Relaxed structures: Cd2SnO4

In Cd2SnO4, one Sn atom in 4 was replaced by Al or Ge. All runs used one cell of 28 atoms, in which the atoms and the lattice relaxed.

Cd2SnO4 (Pbam), relaxed in LDA (our DFT code):
{"group": "Pbam", "cell": {"a": 5.504, "b": 9.819, "c": 3.167}, "sites": [["Cd", "4g", 0.0597, 0.3236, 0], ["O", "4g", 0.2379, 0.0391, 0], ["O", "4h", 0.1356, 0.8062, 0.5], ["Sn", "2b", 0, 0, 0.5]]}

Al substituting for Sn in Cd2SnO4 (Pbam), 1 in 4, spin-polarized, relaxed in r2SCAN (our DFT code):
{"group": "C2/m", "cell": {"a": 11.108, "b": 6.307, "c": 9.858, "beta": 90.63}, "sites": [["Al", "2b", 0, 0.5, 0], ["Cd", "8j", 0.0301, 0.2541, 0.6817], ["Cd", "8j", 0.2202, 0.2534, 0.1686], ["O", "4i", 0.0632, 0.5, 0.1787], ["O", "4i", 0.0686, 0, 0.1928], ["O", "4i", 0.1837, 0, 0.6947], ["O", "4i", 0.184, 0.5, 0.6938], ["O", "8j", 0.1128, 0.2629, 0.9607], ["O", "8j", 0.1312, 0.2512, 0.4597], ["Sn", "2a", 0, 0, 0], ["Sn", "4i", 0.2491, 0, 0.4993]]}

Al substituting for Sn in Cd2SnO4 (Pbam), 1 in 4, spin-polarized, relaxed in PBEsol (VASP):
{"group": "C2/m", "cell": {"a": 11.094, "b": 6.317, "c": 9.897, "beta": 90.51}, "sites": [["Al", "2b", 0, 0.5, 0], ["Cd", "8j", 0.0298, 0.2545, 0.6816], ["Cd", "8j", 0.2204, 0.2537, 0.168], ["O", "4i", 0.0627, 0.5, 0.1795], ["O", "4i", 0.0687, 0, 0.1936], ["O", "4i", 0.1835, 0, 0.6954], ["O", "4i", 0.1846, 0.5, 0.6948], ["O", "8j", 0.1133, 0.2637, 0.9618], ["O", "8j", 0.13, 0.2514, 0.4615], ["Sn", "2a", 0, 0, 0], ["Sn", "4i", 0.249, 0, 0.4994]]}

Al substituting for Sn in Cd2SnO4 (Pbam), 1 in 4, spin-polarized, relaxed in LDA (our DFT code):
{"group": "C2/m", "cell": {"a": 10.932, "b": 6.233, "c": 9.757, "beta": 90.5}, "sites": [["Al", "2b", 0, 0.5, 0], ["Cd", "8j", 0.0297, 0.2547, 0.6819], ["Cd", "8j", 0.2205, 0.2539, 0.1679], ["O", "4i", 0.0635, 0.5, 0.1809], ["O", "4i", 0.0692, 0, 0.1948], ["O", "4i", 0.1828, 0, 0.6964], ["O", "4i", 0.1843, 0.5, 0.696], ["O", "8j", 0.1139, 0.2639, 0.9618], ["O", "8j", 0.1292, 0.2517, 0.4617], ["Sn", "2a", 0, 0, 0], ["Sn", "4i", 0.2488, 0, 0.4993]]}

Al substituting for Sn in Cd2SnO4 (Pbam), 1 in 4, spin-polarized, relaxed in r2SCAN+rVV10 (our DFT code):
{"group": "C2/m", "cell": {"a": 11.081, "b": 6.288, "c": 9.805, "beta": 90.61}, "sites": [["Al", "2b", 0, 0.5, 0], ["Cd", "8j", 0.0303, 0.2542, 0.6817], ["Cd", "8j", 0.2201, 0.2535, 0.1686], ["O", "4i", 0.0637, 0.5, 0.1792], ["O", "4i", 0.069, 0, 0.1933], ["O", "4i", 0.1833, 0, 0.6952], ["O", "4i", 0.184, 0.5, 0.6944], ["O", "8j", 0.1127, 0.2632, 0.96], ["O", "8j", 0.131, 0.2514, 0.4595], ["Sn", "2a", 0, 0, 0], ["Sn", "4i", 0.249, 0, 0.4993]]}

Al substituting for Sn in Cd2SnO4 (Pbam), 1 in 4, spin-polarized, relaxed in HSE06 (our DFT code):
{"group": "C2/m", "cell": {"a": 11.071, "b": 6.306, "c": 9.896, "beta": 90.8}, "sites": [["Al", "2b", 0, 0.5, 0], ["Cd", "8j", 0.0298, 0.2519, 0.6811], ["Cd", "8j", 0.2209, 0.252, 0.1688], ["O", "4i", 0.0622, 0.5, 0.1783], ["O", "4i", 0.0688, 0, 0.1913], ["O", "4i", 0.1819, 0.5, 0.6919], ["O", "4i", 0.1849, 0, 0.6937], ["O", "8j", 0.1124, 0.2636, 0.961], ["O", "8j", 0.1318, 0.25, 0.4591], ["Sn", "2a", 0, 0, 0], ["Sn", "4i", 0.2499, 0, 0.4996]]}

Ge substituting for Sn in Cd2SnO4 (Pbam), 1 in 4, relaxed in r2SCAN (our DFT code):
{"group": "C2/m", "cell": {"a": 11.13, "b": 6.317, "c": 9.866, "beta": 90.7}, "sites": [["Cd", "8j", 0.0305, 0.253, 0.6808], ["Cd", "8j", 0.2198, 0.2513, 0.1715], ["Ge", "2b", 0, 0.5, 0], ["O", "4i", 0.0625, 0.5, 0.1777], ["O", "4i", 0.0688, 0, 0.1915], ["O", "4i", 0.1835, 0, 0.6943], ["O", "4i", 0.1835, 0.5, 0.6925], ["O", "8j", 0.112, 0.2646, 0.9593], ["O", "8j", 0.1317, 0.2512, 0.4582], ["Sn", "2a", 0, 0, 0], ["Sn", "4i", 0.2491, 0, 0.4998]]}

Ge substituting for Sn in Cd2SnO4 (Pbam), 1 in 4, relaxed in PBEsol (VASP):
{"group": "C2/m", "cell": {"a": 11.13, "b": 6.332, "c": 9.893, "beta": 90.65}, "sites": [["Cd", "8j", 0.0307, 0.2531, 0.6802], ["Cd", "8j", 0.2197, 0.2513, 0.1713], ["Ge", "2b", 0, 0.5, 0], ["O", "4i", 0.0618, 0.5, 0.1788], ["O", "4i", 0.0681, 0, 0.1926], ["O", "4i", 0.1841, 0, 0.6953], ["O", "4i", 0.1843, 0.5, 0.6936], ["O", "8j", 0.113, 0.2648, 0.9607], ["O", "8j", 0.1304, 0.2512, 0.4601], ["Sn", "2a", 0, 0, 0], ["Sn", "4i", 0.2491, 0, 0.4998]]}

Ge substituting for Sn in Cd2SnO4 (Pbam), 1 in 4, relaxed in LDA (our DFT code):
{"group": "C2/m", "cell": {"a": 10.964, "b": 6.251, "c": 9.763, "beta": 90.63}, "sites": [["Cd", "8j", 0.0303, 0.2532, 0.6802], ["Cd", "8j", 0.22, 0.2514, 0.1713], ["Ge", "2b", 0, 0.5, 0], ["O", "4i", 0.0623, 0.5, 0.1796], ["O", "4i", 0.0686, 0, 0.1933], ["O", "4i", 0.1835, 0, 0.696], ["O", "4i", 0.1839, 0.5, 0.6943], ["O", "8j", 0.1136, 0.2651, 0.9608], ["O", "8j", 0.1297, 0.2513, 0.4602], ["Sn", "2a", 0, 0, 0], ["Sn", "4i", 0.249, 0, 0.4998]]}

Ge substituting for Sn in Cd2SnO4 (Pbam), 1 in 4, relaxed in r2SCAN+rVV10 (our DFT code):
{"group": "C2/m", "cell": {"a": 11.106, "b": 6.299, "c": 9.81, "beta": 90.65}, "sites": [["Cd", "8j", 0.0307, 0.2531, 0.6806], ["Cd", "8j", 0.2196, 0.2513, 0.1715], ["Ge", "2b", 0, 0.5, 0], ["O", "4i", 0.0627, 0.5, 0.1782], ["O", "4i", 0.0689, 0, 0.1922], ["O", "4i", 0.1833, 0, 0.6949], ["O", "4i", 0.1836, 0.5, 0.6932], ["O", "8j", 0.112, 0.2647, 0.9588], ["O", "8j", 0.1315, 0.2513, 0.4581], ["Sn", "2a", 0, 0, 0], ["Sn", "4i", 0.249, 0, 0.4997]]}

Ge substituting for Sn in Cd2SnO4 (Pbam), 1 in 4, relaxed in HSE06 (our DFT code):
{"group": "C2/m", "cell": {"a": 11.089, "b": 6.308, "c": 9.9, "beta": 90.78}, "sites": [["Cd", "8j", 0.0297, 0.2528, 0.6811], ["Cd", "8j", 0.2206, 0.2512, 0.1716], ["Ge", "2b", 0, 0.5, 0], ["O", "4i", 0.0633, 0.5, 0.1764], ["O", "4i", 0.0696, 0, 0.1901], ["O", "4i", 0.1823, 0.5, 0.691], ["O", "4i", 0.1828, 0, 0.693], ["O", "8j", 0.1118, 0.2642, 0.9594], ["O", "8j", 0.1323, 0.2509, 0.4575], ["Sn", "2a", 0, 0, 0], ["Sn", "4i", 0.2493, 0, 0.4998]]}
